Tetragonal CrAg7 from first principles

This crystal was derived from MnAg7 (Fm-3m) by replacing Mn by Cr.

VASP relaxed the cell in PBEsol, with PBE PAW potentials (Cr_pv, Ag), a 500 eV cutoff, Gaussian smearing of 0.1 eV. That geometry also served for r2SCAN (VASP). A copy was also relaxed with the machine-learned potential SevenNet-0.

Computing times, on virtual CPUs of a shared Intel Xeon server
Method | k-points | One run
PBEsol (VASP) | 5×5×4 | not given
r2SCAN (VASP) | 5×5×4 | not given
SevenNet-0 | n/a | under 1 s on 1 CPU
PBEsol+DMFT (w2dynamics) | 8×8×8 | 8.3 min on 8 CPUs
One run is the wall time to compute the 16-atom cell from scratch, at fixed geometry with those k-points, plus any analysis of its bands, orbitals and charges, which differs between methods. DMFT's k-points and times are for primitive cells, which can have fewer atoms, and one run covers its bands and all the iterations of its loop.

The relaxed crystal lies within 0.1 Å of the higher symmetry Fm-3m. In a test of crystals so near a higher symmetry, about one in twenty had stopped over 1 meV per atom short of its minimum. In a related crystal, the density of states within 0.4 eV of E_F still moved on a denser k-mesh. The density of states is a broadened average over interpolated bands, and can be 20% or more from the value at the Fermi level itself. Bulk CrAg7 was computed with one antiparallel order, which can lower its symmetry. At its relaxed geometry under PBEsol, the parallel order ends about 80 meV per magnetic atom lower, so the moment, gap and stability given are not the ground state's.

The crystal is tetragonal (I4/mmm). Its 16-atom cell in extended XYZ format, in Å:
16
Lattice="0 4.0379 -4.0379 0 -4.0379 -4.0379 -8.1291 0 0" pbc="T T T"
Cr 0 0 0
Cr -4.065 0 -4.038
Ag -4.065 0 0
Ag 0 -2.019 -2.019
Ag -6.097 0 -2.019
Ag -4.065 -2.019 -2.019
Ag -6.097 0 -6.057
Ag -6.097 2.019 -4.038
Ag -6.097 -2.019 -4.038
Ag 0 0 -4.038
Ag -4.065 2.019 -2.019
Ag -2.032 0 -6.057
Ag 0 2.019 -2.019
Ag -2.032 0 -2.019
Ag -2.032 -2.019 -4.038
Ag -2.032 2.019 -4.038

At 0 K, SevenNet-0 finds no imaginary vibration in a supercell of 64 atoms. In PBEsol it is unstable against its elements.

Formation energy (eV/atom): PBEsol gives 0.172, SevenNet-0 gives 0.124
Volume per atom (Å³): PBEsol gives 16.57, SevenNet-0 gives 17.96
Bulk modulus (GPa): SevenNet-0 gives 89
Density of states within 0.4 eV of E_F (states/eV per atom): PBEsol gives 0.37, r2SCAN gives 0.32

It has no band gap in PBEsol. Dynamical mean-field theory (PBEsol+DMFT in w2dynamics; U = 4.5 eV and J = 0.7 eV on Cr d) describes the paramagnet at 600 K. Such results depend on U and J. The paramagnet is a metal whose carriers scatter off the localised d electrons of Cr, so no mass enhancement is given. It has unscreened d moments of up to 4.6 μB.